Relaxed structures: Zr3Se2Te4

Biaxial strain was applied to Zr3Se2Te4 in the (0001) plane. Positive strain is tensile. The atoms and the rest of the lattice relaxed, so that the only stress is the imposed one.

Zr3Se2Te4 (P-3m1), relaxed in r2SCAN+rVV10 (our DFT code):
{"group": "P-3m1", "cell": {"a": 3.911, "c": 19.749}, "sites": [["Se", "2d", "1/3", "2/3", 0.0767], ["Te", "2d", "1/3", "2/3", 0.4189], ["Te", "2d", "1/3", "2/3", 0.7639], ["Zr", "1a", 0, 0, 0], ["Zr", "2c", 0, 0, 0.3275]]}

Zr3Se2Te4 (P-3m1), relaxed in HSE06+D3(BJ) (our DFT code):
{"group": "P-3m1", "cell": {"a": 3.807, "c": 18.902}, "sites": [["Se", "2d", "1/3", "2/3", 0.0816], ["Te", "2d", "1/3", "2/3", 0.4247], ["Te", "2d", "1/3", "2/3", 0.7679], ["Zr", "1a", 0, 0, 0], ["Zr", "2c", 0, 0, 0.3283]]}

Zr3Se2Te4 (P-3m1), relaxed in LDA (CP2K):
{"group": "P-3m1", "cell": {"a": 3.804, "c": 19.258}, "sites": [["Se", "2d", "1/3", "2/3", 0.0799], ["Te", "2d", "1/3", "2/3", 0.4218], ["Te", "2d", "1/3", "2/3", 0.7676], ["Zr", "1a", 0, 0, 0], ["Zr", "2c", 0, 0, 0.327]]}

Zr3Se2Te4 (P-3m1), -0.75% biaxial strain in the (0001) plane, relaxed in r2SCAN+D3(BJ) (our DFT code):
{"group": "P-3m1", "cell": {"a": 3.878, "c": 19.788}, "sites": [["Se", "2d", "1/3", "2/3", 0.0772], ["Te", "2d", "1/3", "2/3", 0.4194], ["Te", "2d", "1/3", "2/3", 0.7643], ["Zr", "1a", 0, 0, 0], ["Zr", "2c", 0, 0, 0.3276]]}

Zr3Se2Te4 (P-3m1), -0.75% biaxial strain in the (0001) plane, relaxed in rVV10 (our DFT code):
{"group": "P-3m1", "cell": {"a": 3.905, "c": 19.886}, "sites": [["Se", "2d", "1/3", "2/3", 0.0787], ["Te", "2d", "1/3", "2/3", 0.4204], ["Te", "2d", "1/3", "2/3", 0.7665], ["Zr", "1a", 0, 0, 0], ["Zr", "2c", 0, 0, 0.3269]]}

Zr3Se2Te4 (P-3m1), -0.75% biaxial strain in the (0001) plane, relaxed in r2SCAN+rVV10 (our DFT code):
{"group": "P-3m1", "cell": {"a": 3.882, "c": 19.826}, "sites": [["Se", "2d", "1/3", "2/3", 0.0771], ["Te", "2d", "1/3", "2/3", 0.4193], ["Te", "2d", "1/3", "2/3", 0.7642], ["Zr", "1a", 0, 0, 0], ["Zr", "2c", 0, 0, 0.3275]]}

Zr3Se2Te4 (P-3m1), -0.75% biaxial strain in the (0001) plane, relaxed in HSE06+D3(BJ) (our DFT code):
{"group": "P-3m1", "cell": {"a": 3.778, "c": 18.968}, "sites": [["Se", "2d", "1/3", "2/3", 0.082], ["Te", "2d", "1/3", "2/3", 0.4251], ["Te", "2d", "1/3", "2/3", 0.7683], ["Zr", "1a", 0, 0, 0], ["Zr", "2c", 0, 0, 0.3284]]}

Zr3Se2Te4 (P-3m1), -0.75% biaxial strain in the (0001) plane, relaxed in LDA (CP2K):
{"group": "P-3m1", "cell": {"a": 3.775, "c": 19.342}, "sites": [["Se", "2d", "1/3", "2/3", 0.0802], ["Te", "2d", "1/3", "2/3", 0.4218], ["Te", "2d", "1/3", "2/3", 0.7682], ["Zr", "1a", 0, 0, 0], ["Zr", "2c", 0, 0, 0.3267]]}

Zr3Se2Te4 (P-3m1), -1.5% biaxial strain in the (0001) plane, relaxed in r2SCAN+D3(BJ) (our DFT code):
{"group": "P-3m1", "cell": {"a": 3.849, "c": 19.866}, "sites": [["Se", "2d", "1/3", "2/3", 0.0776], ["Te", "2d", "1/3", "2/3", 0.4198], ["Te", "2d", "1/3", "2/3", 0.7647], ["Zr", "1a", 0, 0, 0], ["Zr", "2c", 0, 0, 0.3276]]}

Zr3Se2Te4 (P-3m1), -1.5% biaxial strain in the (0001) plane, relaxed in rVV10 (our DFT code):
{"group": "P-3m1", "cell": {"a": 3.875, "c": 19.999}, "sites": [["Se", "2d", "1/3", "2/3", 0.0789], ["Te", "2d", "1/3", "2/3", 0.4204], ["Te", "2d", "1/3", "2/3", 0.767], ["Zr", "1a", 0, 0, 0], ["Zr", "2c", 0, 0, 0.3267]]}

Zr3Se2Te4 (P-3m1), -1.5% biaxial strain in the (0001) plane, relaxed in r2SCAN+rVV10 (our DFT code):
{"group": "P-3m1", "cell": {"a": 3.853, "c": 19.908}, "sites": [["Se", "2d", "1/3", "2/3", 0.0775], ["Te", "2d", "1/3", "2/3", 0.4197], ["Te", "2d", "1/3", "2/3", 0.7646], ["Zr", "1a", 0, 0, 0], ["Zr", "2c", 0, 0, 0.3275]]}

Zr3Se2Te4 (P-3m1), -1.5% biaxial strain in the (0001) plane, relaxed in HSE06+D3(BJ) (our DFT code):
{"group": "P-3m1", "cell": {"a": 3.75, "c": 19.036}, "sites": [["Se", "2d", "1/3", "2/3", 0.0824], ["Te", "2d", "1/3", "2/3", 0.4253], ["Te", "2d", "1/3", "2/3", 0.7688], ["Zr", "1a", 0, 0, 0], ["Zr", "2c", 0, 0, 0.3283]]}

Zr3Se2Te4 (P-3m1), -1.5% biaxial strain in the (0001) plane, relaxed in LDA (CP2K):
{"group": "P-3m1", "cell": {"a": 3.747, "c": 19.425}, "sites": [["Se", "2d", "1/3", "2/3", 0.0806], ["Te", "2d", "1/3", "2/3", 0.4219], ["Te", "2d", "1/3", "2/3", 0.7687], ["Zr", "1a", 0, 0, 0], ["Zr", "2c", 0, 0, 0.3266]]}

Zr3Se2Te4 (P-3m1), -2.25% biaxial strain in the (0001) plane, relaxed in r2SCAN+D3(BJ) (our DFT code):
{"group": "P-3m1", "cell": {"a": 3.82, "c": 19.952}, "sites": [["Se", "2d", "1/3", "2/3", 0.0779], ["Te", "2d", "1/3", "2/3", 0.42], ["Te", "2d", "1/3", "2/3", 0.7652], ["Zr", "1a", 0, 0, 0], ["Zr", "2c", 0, 0, 0.3274]]}

Zr3Se2Te4 (P-3m1), -2.25% biaxial strain in the (0001) plane, relaxed in rVV10 (our DFT code):
{"group": "P-3m1", "cell": {"a": 3.846, "c": 20.105}, "sites": [["Se", "2d", "1/3", "2/3", 0.0792], ["Te", "2d", "1/3", "2/3", 0.4204], ["Te", "2d", "1/3", "2/3", 0.7674], ["Zr", "1a", 0, 0, 0], ["Zr", "2c", 0, 0, 0.3265]]}

Zr3Se2Te4 (P-3m1), -2.25% biaxial strain in the (0001) plane, relaxed in r2SCAN+rVV10 (our DFT code):
{"group": "P-3m1", "cell": {"a": 3.823, "c": 20.0}, "sites": [["Se", "2d", "1/3", "2/3", 0.0778], ["Te", "2d", "1/3", "2/3", 0.4198], ["Te", "2d", "1/3", "2/3", 0.7651], ["Zr", "1a", 0, 0, 0], ["Zr", "2c", 0, 0, 0.3273]]}

Zr3Se2Te4 (P-3m1), -2.25% biaxial strain in the (0001) plane, relaxed in HSE06+D3(BJ) (our DFT code):
{"group": "P-3m1", "cell": {"a": 3.721, "c": 19.127}, "sites": [["Se", "2d", "1/3", "2/3", 0.0827], ["Te", "2d", "1/3", "2/3", 0.4253], ["Te", "2d", "1/3", "2/3", 0.7694], ["Zr", "1a", 0, 0, 0], ["Zr", "2c", 0, 0, 0.328]]}

Zr3Se2Te4 (P-3m1), -2.25% biaxial strain in the (0001) plane, relaxed in LDA (CP2K):
{"group": "P-3m1", "cell": {"a": 3.718, "c": 19.502}, "sites": [["Se", "2d", "1/3", "2/3", 0.0809], ["Te", "2d", "1/3", "2/3", 0.4221], ["Te", "2d", "1/3", "2/3", 0.7691], ["Zr", "1a", 0, 0, 0], ["Zr", "2c", 0, 0, 0.3265]]}

Zr3Se2Te4 (P-3m1), -2.25% biaxial strain in the (0001) plane, other dimensions held, relaxed in r2SCAN+D3(BJ) (our DFT code):
{"group": "P-3m1", "cell": {"a": 3.82, "c": 19.715}, "sites": [["Se", "2d", "1/3", "2/3", 0.0787], ["Te", "2d", "1/3", "2/3", 0.4208], ["Te", "2d", "1/3", "2/3", 0.7662], ["Zr", "1a", 0, 0, 0], ["Zr", "2c", 0, 0, 0.3273]]}

Zr3Se2Te4 (P-3m1), -2.25% biaxial strain in the (0001) plane, other dimensions held, relaxed in rVV10 (our DFT code):
{"group": "P-3m1", "cell": {"a": 3.846, "c": 19.776}, "sites": [["Se", "2d", "1/3", "2/3", 0.0803], ["Te", "2d", "1/3", "2/3", 0.4218], ["Te", "2d", "1/3", "2/3", 0.7685], ["Zr", "1a", 0, 0, 0], ["Zr", "2c", 0, 0, 0.3266]]}

Zr3Se2Te4 (P-3m1), -2.25% biaxial strain in the (0001) plane, other dimensions held, relaxed in r2SCAN+rVV10 (our DFT code):
{"group": "P-3m1", "cell": {"a": 3.823, "c": 19.748}, "sites": [["Se", "2d", "1/3", "2/3", 0.0787], ["Te", "2d", "1/3", "2/3", 0.4208], ["Te", "2d", "1/3", "2/3", 0.7661], ["Zr", "1a", 0, 0, 0], ["Zr", "2c", 0, 0, 0.3273]]}

Zr3Se2Te4 (P-3m1), -2.25% biaxial strain in the (0001) plane, other dimensions held, relaxed in HSE06+D3(BJ) (our DFT code):
{"group": "P-3m1", "cell": {"a": 3.721, "c": 18.914}, "sites": [["Se", "2d", "1/3", "2/3", 0.0834], ["Te", "2d", "1/3", "2/3", 0.4261], ["Te", "2d", "1/3", "2/3", 0.7701], ["Zr", "1a", 0, 0, 0], ["Zr", "2c", 0, 0, 0.328]]}

Zr3Se2Te4 (P-3m1), -2.25% biaxial strain in the (0001) plane, other dimensions held, relaxed in LDA (CP2K):
{"group": "P-3m1", "cell": {"a": 3.718, "c": 19.259}, "sites": [["Se", "2d", "1/3", "2/3", 0.0818], ["Te", "2d", "1/3", "2/3", 0.423], ["Te", "2d", "1/3", "2/3", 0.7701], ["Zr", "1a", 0, 0, 0], ["Zr", "2c", 0, 0, 0.3264]]}
